Trigonal Zn4V2O9 from first principles

The starting structure is that of Zn4Nb2O9 (P-3c1), with Nb replaced by V.

Method
VASP relaxed the atoms and the lattice in PBE+U, with PBE PAW potentials (O, V_pv, Zn), a 520 eV cutoff, Gaussian smearing of 0.05 eV, U = 3.25 eV on V d and 5×5×2 k-points along the computed cell's own vectors. r2SCAN was run once at that geometry, with no U, from the same starting spins. The spins are collinear and spin–orbit coupling is left out, so no moment has an orbital part. An atom's moment is the part within a sphere round it, so the atoms' moments needn't add up to the cell's.

Computing times, on virtual CPUs of a shared server
Method | k-points | Work | Runs | Total CPU time
PBE+U (VASP) | 5×5×2 | 1 cell of 30 atoms, relaxed | 4 | 2.8 h
r2SCAN (VASP) | 5×5×2 | 1 cell of 30 atoms, fixed geometry | 1 | 84 min
A total includes any relaxation, mostly from another method's geometry, and further runs for band edges, spin states, other properties or references, whose cells and meshes can differ.

The PBE+U formation energy is against the pure elements, each relaxed by the same method but with no U on V. It includes the fitted corrections of Wang et al. (2021) that the Materials Project uses: −0.687 eV for each O and −1.700 eV for each V. In a test on known compounds, such values lay typically 0.05 eV per atom from measured enthalpies, and over 0.18 in one case of ten. It doesn't show whether the crystal is stable against other compounds.

Structure
The crystal is trigonal (P-3c1). Its 30-atom cell in fractional coordinates:
a, b, c = 5.145, 5.145, 13.856 Å; α, β, γ = 90°, 90°, 120°
O 0.2779 0.2779 0.75
O 0 0.7221 0.75
O 0.7221 0 0.75
O 0.7221 0.7221 0.25
O 0 0.2779 0.25
O 0.2779 0 0.25
O 0.696 0.6749 0.586
O 0.3251 0.021 0.586
O 0.979 0.304 0.586
O 0.021 0.3251 0.914
O 0.304 0.979 0.914
O 0.6749 0.696 0.914
O 0.3251 0.304 0.086
O 0.696 0.021 0.086
O 0.979 0.6749 0.086
O 0.021 0.696 0.414
O 0.6749 0.979 0.414
O 0.304 0.3251 0.414
V 0 0 0.3577
V 0 0 0.1423
V 0 0 0.6423
V 0 0 0.8577
Zn 0.3333 0.6667 0.0188
Zn 0.6667 0.3333 0.4812
Zn 0.6667 0.3333 0.9812
Zn 0.3333 0.6667 0.5188
Zn 0.3333 0.6667 0.7955
Zn 0.6667 0.3333 0.7045
Zn 0.6667 0.3333 0.2045
Zn 0.3333 0.6667 0.2955

Spin moments in μB, in the same order of atoms:
PBE+U: 0.00 0.00 0.00 0.00 0.00 0.00 0.00 0.00 0.00 0.00 0.00 0.00 0.00 0.00 0.00 0.00 0.00 0.00 0.00 0.00 0.00 0.00 0.00 0.00 0.00 0.00 0.00 0.00 0.00 0.00
r2SCAN: 0.00 0.00 0.00 0.00 0.00 0.00 0.00 0.00 0.00 0.00 0.00 0.00 0.00 0.00 0.00 0.00 0.00 0.00 0.00 0.00 0.00 0.00 0.00 0.00 0.00 0.00 0.00 0.00 0.00 0.00

Results
Property | Method and value
Net spin moment of the 30-atom cell | PBE+U gives 0.00 μB, r2SCAN gives 0.00 μB
Formation energy | PBE+U gives −1.989 eV/atom
Volume | PBE+U gives 10.59 Å³ per atom

In PBE+U the state given has no atom with a moment of 0.1 μB or more, and a gap at the computed k-points. Its spins started with sizes of 3 μB on V. The crystal was first relaxed from a start with parallel spins, and two other patterns of signs were then tried at that geometry. Both ended with much the same moments as the first. An order that wasn't tried may lie lower. The relaxation kept the symmetry of the atoms and their starting spins. Any distortions of under 0.02 Å were then averaged out.